Relaxed structures: In2AlP3

In In2AlP3, every Al atom was replaced by B or Ga. Each began in the structure of In2AlP3, and the atoms and the lattice relaxed within its symmetry.

In2AlP3 (I-4m2), relaxed in PBE+D3 (CP2K):
{"group": "I-4m2", "cell": {"a": 4.081, "c": 17.34}, "sites": [["Al", "2a", 0, 0, 0], ["In", "4e", 0, 0, 0.3379], ["P", "2c", 0, 0.5, 0.25], ["P", "4f", 0, 0.5, 0.5732]]}

In2BP3 (I-4m2), relaxed in PBE (Quantum ESPRESSO):
{"group": "I-4m2", "cell": {"a": 3.79, "c": 17.333}, "sites": [["B", "2a", 0, 0, 0], ["In", "4e", 0, 0, 0.3442], ["P", "2c", 0, 0.5, 0.25], ["P", "4f", 0, 0.5, 0.5594]]}

In2BP3 (I-4m2), relaxed in PBE+D3 (CP2K):
{"group": "I-4m2", "cell": {"a": 3.771, "c": 17.317}, "sites": [["B", "2a", 0, 0, 0], ["In", "4e", 0, 0, 0.3443], ["P", "2c", 0, 0.5, 0.25], ["P", "4f", 0, 0.5, 0.5593]]}

In2GaP3 (I-4m2), relaxed in PBE+D3 (CP2K):
{"group": "I-4m2", "cell": {"a": 4.08, "c": 17.425}, "sites": [["Ga", "2a", 0, 0, 0], ["In", "4e", 0, 0, 0.3375], ["P", "2c", 0, 0.5, 0.25], ["P", "4f", 0, 0.5, 0.5744]]}

In2GaP3 (I-4m2), held on the lattice of In2AlP3, relaxed in PBEsol (VASP):
{"group": "I-4m2", "cell": {"a": 4.058, "c": 17.193}, "sites": [["Ga", "2a", 0, 0, 0], ["In", "4e", 0, 0, 0.3375], ["P", "2c", 0, 0.5, 0.25], ["P", "4f", 0, 0.5, 0.5744]]}

In2GaP3 (I-4m2), held on the lattice of In2AlP3, relaxed in PBE+D3 (CP2K):
{"group": "I-4m2", "cell": {"a": 4.081, "c": 17.339}, "sites": [["Ga", "2a", 0, 0, 0], ["In", "4e", 0, 0, 0.3375], ["P", "2c", 0, 0.5, 0.25], ["P", "4f", 0, 0.5, 0.5744]]}
